Crystal record: RbLiWO4 (P31c)

This crystal was derived from RbLiCrO4 (P31c) by replacing Cr by W.

VASP relaxed the cell in HSE06, with PBE PAW potentials (Li_sv, O, Rb_sv, W_sv), a 520 eV cutoff, Gaussian smearing of 0.02 eV, 25% exact exchange screened at 0.2 1/Å, and energies, forces and stresses corrected to twice the k-points along each axis by r2SCAN's change. A copy was also relaxed with r2SCAN (VASP) and the machine-learned potential PET-MAD-S 1.6.

Computing times, on virtual CPUs of a shared Intel Xeon server
Method | k-points | One run
HSE06 (VASP) | 3×3×2 | 6.6 min on 16 CPUs
r2SCAN (VASP) | 6×6×3 | 4.1 min on 2 CPUs
RS-DDH (VASP) | 3×3×2 | 4.2 min on 16 CPUs
HSE06+BSE (VASP) | 5×5×2 | 20 min on 16 CPUs
PET-MAD-S 1.6 | n/a | under 1 s on 1 CPU
One run is the wall time to compute the 14-atom cell from scratch, at fixed geometry with those k-points, plus any analysis of its bands, orbitals and charges, which differs between methods. One run of RS-DDH (VASP) leaves out the run for its permittivity. Semilocal runs correct the energies, forces and stresses of HSE06 (VASP) for a coarse k-mesh, and a single run's time leaves them out. The time of a method with +BSE in its name includes its semilocal bands and screening, but not the run whose gap it borrows.

Spin-orbit coupling is left out of the properties listed below, though the crystal holds W. The HSE06 k-mesh is coarse, which can put its gap about 0.05 eV off.

The crystal is trigonal (P31c). Its primitive cell in POSCAR format:
RbLiWO4
1.0
5.608 0 0
-2.804 4.8567 0
0 0 9.647
Li O W Rb
2 8 2 2
Direct
0.3333 0.6667 0.1788
0.6667 0.3333 0.6788
0.3333 0.6667 0.9785
0.6667 0.3333 0.4785
0.0209 0.3803 0.7347
0.6197 0.6406 0.7347
0.3594 0.9791 0.7347
0.3803 0.0209 0.2347
0.6406 0.6197 0.2347
0.9791 0.3594 0.2347
0.3333 0.6667 0.7941
0.6667 0.3333 0.2941
0 0 0.0216
0 0 0.5216

Property | Method and value
Band gap (eV) | HSE06 gives 6.22, r2SCAN gives 5.26
Formation energy (eV/atom) | HSE06 gives −2.261, r2SCAN gives −2.410
Volume per atom (Å³) | HSE06 gives 18.77, r2SCAN gives 18.20, PET-MAD-S 1.6 gives 18.03
Harmonic-mean electron mass (m_e) | r2SCAN gives 0.636

In HSE06 the gap is direct; the valence edge is mainly O p. The hybrid RS-DDH in the program VASP disagrees on the band gap, giving 8.07 eV. mBJ in the program VASP has no result, as it failed a test of convergence. Excitons were added by the Bethe-Salpeter equation (HSE06+BSE, in VASP), on PBEsol bands moved rigidly to the gap of HSE06. In tests, such excitons' binding energies lay up to 35% above those of published calculations. The ions are held still. In a polar crystal their screening weakens the real binding, at times severalfold if it is well under 1 eV. The equation's k-mesh and limited bands can put its refractive index 5% off, or 10% near the absorption edge. HSE06's gap is often 1 to 3 eV too narrow in a wide-gap crystal, and about 1 eV in a thin film, which puts the excitons too low by as much, and an index up to 15% too high. In HSE06+BSE, the lowest direct exciton's binding energy is 2.51 eV, the lowest bright exciton's energy is 4.03 eV and the mean refractive index at 589 nm is 1.70. The binding energy counts from the smallest direct gap, and that exciton is dark or weak.

At 0 K, PET-MAD-S 1.6 finds it unstable, with imaginary vibration at the zone centre (down to 33i cm⁻¹).